Relaxed structures: SnGe2WO8

In SnGe2WO8, every Sn atom was replaced by Zr, Hf or Pb. Each began in the structure of SnGe2WO8, and the atoms and the lattice relaxed within its symmetry.

PbGe2WO8 (Cmm2), held on the lattice of SnGe2WO8, relaxed in PBEsol (VASP):
{"group": "Cmm2", "cell": {"a": 6.464, "b": 6.466, "c": 6.218}, "sites": [["Ge", "2a", 0, 0, 0.9829], ["Ge", "2b", 0, 0.5, 0.7576], ["O", "4d", 0.1724, 0, 0.249], ["O", "4d", 0.1995, 0, 0.7509], ["O", "4e", 0, 0.2928, 0.9676], ["O", "4e", 0, 0.2949, 0.5379], ["Pb", "2b", 0, 0.5, 0.2433], ["W", "2a", 0, 0, 0.5052]]}
